V2TiWS8 (Pmm2)

This crystal was built from V2TiMoS8 (Pmm2; itself made from MoS2 by substitution) by replacing Mo by W.

How was it computed?
Our DFT code relaxed the cell in r2SCAN+D3(BJ), with our DFT code's soft PAW datasets, plane waves to 500 eV, Gaussian smearing of 0.1 eV. A copy was also relaxed with the hybrid HSE06+D3(BJ) (our DFT code) and rVV10 (our DFT code).

Computing times, on virtual CPUs of a shared AMD EPYC server
Method | k-points | One run
r2SCAN+D3(BJ) (our DFT code) | 10×3×6 | 3.1 min on 1 CPU
rVV10 (our DFT code) | 10×3×6 | 2.2 min on 1 CPU
v2-sregTM (VASP) | 10×3×6 | not given
r2SCAN (our DFT code) | 10×3×6 | 2.3 min on 1 CPU
HISS (our DFT code) | 6×2×3 | 3.1 min on 2 CPUs
HSE06+D3(BJ) (our DFT code) | 10×3×6 | 2.3 min on 8 CPUs
PBEsol+DMFT (w2dynamics) | 12×6×4 | not given
One run is the wall time to compute the 12-atom cell from scratch, at fixed geometry with those k-points, plus any analysis of its bands, orbitals and charges, which differs between methods. DMFT's k-points and times are for primitive cells, which can have fewer atoms, and one run covers its bands and all the iterations of its loop.

r2SCAN+D3(BJ) tends to overstate a metal's moments. The formation energy's elemental references include the S8 molecule. HSE06+D3(BJ) (our DFT code): In tests on layered crystals, this functional made a layer's own lattice about 1% too small, and put the layers about 3% too close. HSE06+D3(BJ) tends to make a metal's bands too wide and its moments too large, so a GGA is often nearer to measurement. The spins were started parallel, and another order may lie lower.

Where are the atoms?
data_V2TiWS8
_symmetry_space_group_name_H-M 'Pmm2'
_symmetry_Int_Tables_number 25
_cell_length_a 3.199
_cell_length_b 12.048
_cell_length_c 5.574
_cell_angle_alpha 90
_cell_angle_beta 90
_cell_angle_gamma 90
loop_
_atom_site_label
_atom_site_fract_x
_atom_site_fract_y
_atom_site_fract_z
S1 0 0.1245 0.3379
S2 0.5 0.3739 0.1612
S3 0.5 0.1246 0.8279
S4 0 0.378 0.6737
Ti1 0 0.5 0.3257
V1 0.5 0.5 0.8374
V2 0 0 0.6746
W1 0.5 0 0.161

What is known of its stability?
At 0 K, rVV10 finds no imaginary vibration at the zone centre.

What does the calculation predict?
Formation energy (eV/atom): r2SCAN+D3(BJ) gives −1.130, HSE06+D3(BJ) gives −1.140, rVV10 gives −1.020
Spin moment per atom (μB): r2SCAN+D3(BJ) gives 0.15, HSE06+D3(BJ) gives 0.15, rVV10 gives 0.09
Volume per atom (Å³): r2SCAN+D3(BJ) gives 17.90, HSE06+D3(BJ) gives 16.75, rVV10 gives 18.47
Bulk modulus (GPa): r2SCAN+D3(BJ) gives 53, rVV10 gives 52

It has no band gap in r2SCAN+D3(BJ). It has none in HSE06+D3(BJ) either. Dynamical mean-field theory (PBEsol+DMFT in w2dynamics; U = 3.7 eV and J = 0.57 eV on Ti d; U = 4.9 eV and J = 0.64 eV on V d; a static U of 3 eV on S p) describes the paramagnet at 600 K. Such results depend on U and J, and some true Mott insulators stay metals. The paramagnet is a metal whose quasiparticles are damped, so its mass enhancement is rough. It has a mass enhancement of 1.5 and no large unscreened d moment.